Y4Sc2AlInN8 (P1)

This crystal was built from Y2ScInN4 (Cm; itself made from ScN by substitution) by replacing 50% of the In by Al in an ordered pattern.

PBE: plane-wave DFT (VASP), gave the structure
MACE-MPA-0: machine-learned potential, relaxed for itself

Computing times, on virtual CPUs of a shared server
Method | k-points | One run
PBE (VASP) | 5×5×4 | 3 min on 8 CPUs
MACE-MPA-0 | n/a | under 1 s on 1 CPU
One run is the wall time to compute the 16-atom cell from scratch, at fixed geometry with those k-points, plus any analysis of its bands, orbitals and charges, which differs between methods.

The crystal is triclinic (P1). Its primitive cell in fractional coordinates:
a, b, c = 5.74, 6.684, 6.732 Å; α, β, γ = 59.7°, 89.54°, 105.13°
N 0.248 0.2632 0.1339
N 0.24 0.7504 0.6265
N 0.2695 0.7196 0.1339
N 0.2597 0.2565 0.6052
N 0.7662 0.2604 0.8831
N 0.7778 0.7802 0.3835
N 0.7787 0.7674 0.8523
N 0.7215 0.2934 0.3443
Sc 0.9918 0.4978 0.0026
Sc 0.0074 0.9829 0.5093
Y 0.0005 0.9942 0.999
Y 0.9882 0.494 0.4949
Y 0.5036 0.509 0.7521
Y 0.5077 0.9995 0.2525
Al 0.4397 0.441 0.2741
In 0.4996 0.9905 0.7528

Property | Method and value
Band gap (eV) | PBE gives 0.97
Formation energy (eV/atom) | PBE gives −1.348, MACE-MPA-0 gives −1.379
Volume per atom (Å³) | PBE gives 13.27, MACE-MPA-0 gives 13.27
Bulk modulus (GPa) | MACE-MPA-0 gives 147
Harmonic-mean electron mass (m_e) | PBE gives 0.421
Harmonic-mean hole mass (m_e) | PBE gives 0.71

In PBE the gap is indirect; the valence edge is mainly N p; the conduction edge is mainly Y d and Sc d.

At 0 K, MACE-MPA-0 finds no imaginary vibration at the zone centre.